Relaxed structures: Ta2CN

The amount of Ti in Ta2CN was varied, by putting it in place of one Ta atom (site 1 of 4) in cells of 48 and 16 atoms. In each cell the atoms and the lattice relaxed.

Ti substituting for Ta (site 1 of 4) in Ta2CN (P-6m2), 4.17% Ti, relaxed in r2SCAN:
{"group": "P31m", "cell": {"a": 5.178, "c": 22.894}, "sites": [["C", "3c", 0, 0.6667, 0.3733], ["C", "3c", 0, 0.6668, 0.5005], ["C", "3c", 0, 0.6671, 0.9992], ["C", "3c", 0, 0.6672, 0.6277], ["N", "3c", 0, 0.665, 0.7524], ["N", "3c", 0, 0.665, 0.8734], ["N", "3c", 0, 0.6667, 0.2479], ["N", "3c", 0, 0.6668, 0.1257], ["Ta", "1a", 0, 0, 0.0607], ["Ta", "1a", 0, 0, 0.1869], ["Ta", "1a", 0, 0, 0.3132], ["Ta", "1a", 0, 0, 0.4378], ["Ta", "1a", 0, 0, 0.5634], ["Ta", "1a", 0, 0, 0.6886], ["Ta", "1a", 0, 0, 0.9367], ["Ta", "2b", "1/3", "2/3", 0.0609], ["Ta", "2b", "1/3", "2/3", 0.187], ["Ta", "2b", "1/3", "2/3", 0.3132], ["Ta", "2b", "1/3", "2/3", 0.4378], ["Ta", "2b", "1/3", "2/3", 0.5631], ["Ta", "2b", "1/3", "2/3", 0.6877], ["Ta", "2b", "1/3", "2/3", 0.8127], ["Ta", "2b", "1/3", "2/3", 0.9377], ["Ti", "1a", 0, 0, 0.8127]]}

Ti substituting for Ta (site 1 of 4) in Ta2CN (P-6m2), 4.17% Ti, relaxed in PBEsol:
{"group": "P31m", "cell": {"a": 5.149, "c": 22.805}, "sites": [["C", "3c", 0, 0.6667, 0.3732], ["C", "3c", 0, 0.6668, 0.5005], ["C", "3c", 0, 0.6671, 0.9992], ["C", "3c", 0, 0.6672, 0.6277], ["N", "3c", 0, 0.6657, 0.7525], ["N", "3c", 0, 0.6657, 0.8734], ["N", "3c", 0, 0.6667, 0.2478], ["N", "3c", 0, 0.6668, 0.1256], ["Ta", "1a", 0, 0, 0.0609], ["Ta", "1a", 0, 0, 0.1868], ["Ta", "1a", 0, 0, 0.3128], ["Ta", "1a", 0, 0, 0.4377], ["Ta", "1a", 0, 0, 0.5635], ["Ta", "1a", 0, 0, 0.689], ["Ta", "1a", 0, 0, 0.9365], ["Ta", "2b", "1/3", "2/3", 0.0611], ["Ta", "2b", "1/3", "2/3", 0.1869], ["Ta", "2b", "1/3", "2/3", 0.3128], ["Ta", "2b", "1/3", "2/3", 0.4377], ["Ta", "2b", "1/3", "2/3", 0.5632], ["Ta", "2b", "1/3", "2/3", 0.688], ["Ta", "2b", "1/3", "2/3", 0.8128], ["Ta", "2b", "1/3", "2/3", 0.9375], ["Ti", "1a", 0, 0, 0.8128]]}

Ti substituting for Ta (site 1 of 4) in Ta2CN (P-6m2), 4.17% Ti, relaxed in HSE06:
{"group": "P31m", "cell": {"a": 5.164, "c": 22.817}, "sites": [["C", "3c", 0, 0.6667, 0.3735], ["C", "3c", 0, 0.6668, 0.5006], ["C", "3c", 0, 0.6671, 0.9991], ["C", "3c", 0, 0.6673, 0.6276], ["N", "3c", 0, 0.6652, 0.7524], ["N", "3c", 0, 0.6653, 0.8734], ["N", "3c", 0, 0.6667, 0.2481], ["N", "3c", 0, 0.6668, 0.1254], ["Ta", "1a", 0, 0, 0.0607], ["Ta", "1a", 0, 0, 0.187], ["Ta", "1a", 0, 0, 0.3132], ["Ta", "1a", 0, 0, 0.4378], ["Ta", "1a", 0, 0, 0.5634], ["Ta", "1a", 0, 0, 0.6887], ["Ta", "1a", 0, 0, 0.9366], ["Ta", "2b", "1/3", "2/3", 0.0609], ["Ta", "2b", "1/3", "2/3", 0.187], ["Ta", "2b", "1/3", "2/3", 0.3132], ["Ta", "2b", "1/3", "2/3", 0.4378], ["Ta", "2b", "1/3", "2/3", 0.5632], ["Ta", "2b", "1/3", "2/3", 0.6877], ["Ta", "2b", "1/3", "2/3", 0.8127], ["Ta", "2b", "1/3", "2/3", 0.9376], ["Ti", "1a", 0, 0, 0.8126]]}

Ti substituting for Ta (site 1 of 4) in Ta2CN (P-6m2), 12.5% Ti, spin-polarized, relaxed in r2SCAN:
16
Lattice="2.9906 0 0 -1.4953 2.5899 0 0 0 22.795" pbc="T T T"
Ta 0 0 1.358
N 1.495 0.863 2.844
Ta 0 0 4.245
N 1.495 0.863 5.644
Ta 0 0 7.136
C 1.495 0.863 8.514
Ta 0 0 9.993
C 1.495 0.863 11.43
Ta 0 0 12.868
C 1.495 0.863 14.338
Ta 0 0 15.728
N 1.495 0.863 17.169
Ti 0 0 18.529
N 1.495 0.863 19.889
Ta 0 0 21.323
C 1.495 0.863 22.749

Ti substituting for Ta (site 1 of 4) in Ta2CN (P-6m2), 12.5% Ti, spin-polarized, relaxed in PBEsol:
16
Lattice="2.9715 0 0 -1.4857 2.5734 0 0 0 22.679" pbc="T T T"
Ta 0 0 1.352
N 1.486 0.858 2.827
Ta 0 0 4.223
N 1.486 0.858 5.613
Ta 0 0 7.095
C 1.486 0.858 8.475
Ta 0 0 9.942
C 1.486 0.858 11.375
Ta 0 0 12.808
C 1.486 0.858 14.269
Ta 0 0 15.66
N 1.486 0.858 17.095
Ti 0 0 18.43
N 1.486 0.858 19.778
Ta 0 0 21.203
C 1.486 0.858 22.626

Ti substituting for Ta (site 1 of 4) in Ta2CN (P-6m2), 12.5% Ti, spin-polarized, relaxed in HSE06 (doubtful):
16
Lattice="2.9835 0 0 -1.4918 2.5838 0 0 0 22.7329" pbc="T T T"
Ta 0 0 1.355
N 1.492 0.861 2.835
Ta 0 0 4.234
N 1.492 0.861 5.63
Ta 0 0 7.117
C 1.492 0.861 8.494
Ta 0 0 9.965
C 1.492 0.861 11.398
Ta 0 0 12.835
C 1.492 0.861 14.299
Ta 0 0 15.686
N 1.492 0.861 17.126
Ti 0 0 18.478
N 1.492 0.861 19.831
Ta 0 0 21.262
C 1.492 0.861 22.686
